Crystal record: CoNi3Ge2Si2 (Pmm2)

The starting structure is that of NiSi (Pmmn), with 1/4 of the Ni replaced by Co and 1/2 of the Si replaced by Ge in one ordered arrangement.

The geometry is from r2SCAN (VASP, 500 eV cutoff) under symmetry constraints. Values from PBEsol (VASP) follow a separate relaxation.

Computing times, on virtual CPUs of a shared Intel Xeon server
Method | k-points | One run
r2SCAN (VASP) | 11×10×2 | not given
r2SCAN (GPAW) | 11×10×2 | 15 min on 8 CPUs
PBEsol (VASP) | 11×10×2 | not given
One run is the wall time to compute the 16-atom cell from scratch, at fixed geometry with those k-points, plus any analysis of its bands, orbitals and charges, which differs between methods.

The properties listed below are for a state with no moment on Co or Ni. The density of states is a broadened average over interpolated bands, and can be 20% or more from the value at the Fermi level itself. The k-mesh alone can make changes of about 3% in the density of states, so its trend here is hardly resolved.

The crystal is orthorhombic (Pmm2). Its primitive cell in extended XYZ format, in Å:
16
Lattice="0 0 3.0919 3.2835 0 0 0 18.9421 0" pbc="T T T"
Si 0 10.344 0
Si 1.642 13.445 1.546
Si 0 14.92 0
Si 1.642 18.081 1.546
Co 1.642 6.381 1.546
Co 1.642 11.164 1.546
Ni 0 3.034 0
Ni 1.642 1.527 1.546
Ni 0 7.961 0
Ni 0 12.661 0
Ni 0 17.22 0
Ni 1.642 15.79 1.546
Ge 0 0.679 0
Ge 1.642 3.955 1.546
Ge 0 5.583 0
Ge 1.642 8.79 1.546

The machine-learned potential PET-OMat-S relaxes the crystal into a higher symmetry, or very nearly so.

Method | Formation energy (eV/atom) | Volume per atom (Å³) | Density of states within 0.4 eV of E_F (states/eV per atom)
r2SCAN | −0.235 | 12.02 | 0.34
PBEsol | −0.393 | 11.94 | 0.37

It has no band gap in r2SCAN, and the states at the Fermi level are mainly Co d and Ni d.